Relaxed structures: InAs

In InAs, one In atom in 18 was replaced by Li, Cr or Se. All runs used one cell of 36 atoms, in which the atoms and the lattice relaxed.

Li substituting for In in InAs (P63mc), 1 in 18, relaxed in r2SCAN:
{"group": "R3m", "cell": {"a": 12.849, "c": 21.27}, "sites": [["As", "3a", 0, 0, 0.008], ["As", "3a", 0, 0, 0.3474], ["As", "3a", 0, 0, 0.6802], ["As", "9b", 0.2121, 0.106, 0.8475], ["As", "9b", 0.2217, 0.4434, 0.848], ["As", "9b", 0.2219, 0.4438, 0.1798], ["As", "18c", 0.002, 0.3336, 0.68], ["In", "3a", 0, 0, 0.2232], ["In", "3a", 0, 0, 0.5558], ["In", "9b", 0.2152, 0.1076, 0.0569], ["In", "9b", 0.2214, 0.4428, 0.0551], ["In", "9b", 0.2216, 0.4433, 0.3915], ["In", "18c", 0.0056, 0.3358, 0.5552], ["Li", "3a", 0, 0, 0.8911]]}

Li substituting for In in InAs (P63mc), 1 in 18, relaxed in PBEsol:
{"group": "R3m", "cell": {"a": 12.79, "c": 21.167}, "sites": [["As", "3a", 0, 0, 0.0074], ["As", "3a", 0, 0, 0.3474], ["As", "3a", 0, 0, 0.6801], ["As", "9b", 0.2088, 0.1044, 0.8479], ["As", "9b", 0.2215, 0.443, 0.8482], ["As", "9b", 0.2218, 0.4435, 0.1796], ["As", "18c", 0.0023, 0.3333, 0.6797], ["In", "3a", 0, 0, 0.2232], ["In", "3a", 0, 0, 0.5557], ["In", "9b", 0.2149, 0.1074, 0.0573], ["In", "9b", 0.2211, 0.4422, 0.0549], ["In", "9b", 0.2216, 0.4432, 0.3919], ["In", "18c", 0.0067, 0.3357, 0.5548], ["Li", "3a", 0, 0, 0.8914]]}

Li substituting for In in InAs (P63mc), 1 in 18, relaxed in r2SCAN+rVV10:
{"group": "R3m", "cell": {"a": 12.786, "c": 21.183}, "sites": [["As", "3a", 0, 0, 0.0076], ["As", "3a", 0, 0, 0.3474], ["As", "3a", 0, 0, 0.6799], ["As", "9b", 0.2106, 0.1053, 0.8477], ["As", "9b", 0.2217, 0.4433, 0.848], ["As", "9b", 0.2218, 0.4436, 0.1797], ["As", "18c", 0.0021, 0.3334, 0.6799], ["In", "3a", 0, 0, 0.2233], ["In", "3a", 0, 0, 0.5557], ["In", "9b", 0.2151, 0.1075, 0.057], ["In", "9b", 0.2213, 0.4425, 0.0551], ["In", "9b", 0.2217, 0.4434, 0.3917], ["In", "18c", 0.006, 0.3358, 0.5551], ["Li", "3a", 0, 0, 0.8912]]}

Cr substituting for In in InAs (P63mc), 1 in 18, spin-polarized, relaxed in r2SCAN:
{"group": "R3m", "cell": {"a": 12.902, "c": 21.121}, "sites": [["As", "3a", 0, 0, 0.004], ["As", "3a", 0, 0, 0.3471], ["As", "3a", 0, 0, 0.6813], ["As", "9b", 0.2121, 0.1061, 0.8514], ["As", "9b", 0.2215, 0.1108, 0.179], ["As", "9b", 0.2219, 0.1109, 0.514], ["As", "18c", 0.0012, 0.3336, 0.3476], ["Cr", "3a", 0, 0, 0.8866], ["In", "3a", 0, 0, 0.2223], ["In", "3a", 0, 0, 0.5563], ["In", "9b", 0.2196, 0.1098, 0.0532], ["In", "9b", 0.221, 0.1105, 0.7253], ["In", "9b", 0.2222, 0.4444, 0.0556], ["In", "18c", 0.0003, 0.3329, 0.8889]]}

Cr substituting for In in InAs (P63mc), 1 in 18, spin-polarized, relaxed in PBEsol:
{"group": "R3m", "cell": {"a": 12.844, "c": 21.046}, "sites": [["As", "3a", 0, 0, 0.0018], ["As", "3a", 0, 0, 0.3473], ["As", "3a", 0, 0, 0.681], ["As", "9b", 0.2077, 0.1038, 0.8522], ["As", "9b", 0.2212, 0.1106, 0.1787], ["As", "9b", 0.222, 0.111, 0.514], ["As", "18c", 0.0014, 0.3337, 0.3477], ["Cr", "3a", 0, 0, 0.8868], ["In", "3a", 0, 0, 0.2227], ["In", "3a", 0, 0, 0.5561], ["In", "9b", 0.2191, 0.1095, 0.0529], ["In", "9b", 0.2203, 0.1101, 0.7256], ["In", "9b", 0.2221, 0.4443, 0.0556], ["In", "18c", 0.0006, 0.3327, 0.8889]]}

Cr substituting for In in InAs (P63mc), 1 in 18, spin-polarized, relaxed in r2SCAN+rVV10:
{"group": "R3m", "cell": {"a": 12.841, "c": 21.024}, "sites": [["As", "3a", 0, 0, 0.0039], ["As", "3a", 0, 0, 0.3471], ["As", "3a", 0, 0, 0.6814], ["As", "9b", 0.2123, 0.1061, 0.8515], ["As", "9b", 0.2216, 0.1108, 0.179], ["As", "9b", 0.2218, 0.1109, 0.5139], ["As", "18c", 0.0013, 0.3338, 0.3476], ["Cr", "3a", 0, 0, 0.8865], ["In", "3a", 0, 0, 0.2223], ["In", "3a", 0, 0, 0.5564], ["In", "9b", 0.2192, 0.1096, 0.0532], ["In", "9b", 0.2211, 0.1106, 0.7255], ["In", "9b", 0.2222, 0.4443, 0.0555], ["In", "18c", 0.0001, 0.3328, 0.8888]]}

Se substituting for In in InAs (P63mc), 1 in 18, spin-polarized, relaxed in r2SCAN:
{"group": "R3m", "cell": {"a": 12.989, "c": 21.235}, "sites": [["As", "3a", 0, 0, 0.0167], ["As", "3a", 0, 0, 0.3466], ["As", "3a", 0, 0, 0.6811], ["As", "9b", 0.2199, 0.4398, 0.514], ["As", "9b", 0.2212, 0.1106, 0.5137], ["As", "9b", 0.2217, 0.1109, 0.1798], ["As", "18c", 0.0004, 0.3324, 0.3469], ["In", "3a", 0, 0, 0.2217], ["In", "3a", 0, 0, 0.5562], ["In", "9b", 0.2199, 0.4398, 0.7213], ["In", "9b", 0.2214, 0.1107, 0.3889], ["In", "9b", 0.2222, 0.1111, 0.7222], ["In", "18c", 0.0006, 0.3349, 0.8886], ["Se", "3a", 0, 0, 0.8976]]}

Se substituting for In in InAs (P63mc), 1 in 18, spin-polarized, relaxed in PBEsol:
{"group": "R3m", "cell": {"a": 12.935, "c": 21.131}, "sites": [["As", "3a", 0, 0, 0.0152], ["As", "3a", 0, 0, 0.3469], ["As", "3a", 0, 0, 0.6814], ["As", "9b", 0.2207, 0.4413, 0.5145], ["As", "9b", 0.2211, 0.1105, 0.514], ["As", "9b", 0.2213, 0.1106, 0.1796], ["As", "18c", 0.0004, 0.3323, 0.3472], ["In", "3a", 0, 0, 0.2219], ["In", "3a", 0, 0, 0.5566], ["In", "9b", 0.2206, 0.4411, 0.7209], ["In", "9b", 0.2214, 0.1107, 0.3891], ["In", "9b", 0.2222, 0.4444, 0.389], ["In", "18c", 0.0008, 0.3322, 0.2222], ["Se", "3a", 0, 0, 0.8932]]}

Se substituting for In in InAs (P63mc), 1 in 18, spin-polarized, relaxed in r2SCAN+rVV10:
{"group": "R3m", "cell": {"a": 12.926, "c": 21.151}, "sites": [["As", "3a", 0, 0, 0.0167], ["As", "3a", 0, 0, 0.3466], ["As", "3a", 0, 0, 0.681], ["As", "9b", 0.2201, 0.4402, 0.514], ["As", "9b", 0.2213, 0.1106, 0.5137], ["As", "9b", 0.2217, 0.1108, 0.1797], ["As", "18c", 0.0004, 0.3323, 0.3469], ["In", "3a", 0, 0, 0.2218], ["In", "3a", 0, 0, 0.5563], ["In", "9b", 0.22, 0.4399, 0.7213], ["In", "9b", 0.2215, 0.1107, 0.389], ["In", "9b", 0.2222, 0.1111, 0.7222], ["In", "18c", 0.0007, 0.3348, 0.8887], ["Se", "3a", 0, 0, 0.8973]]}
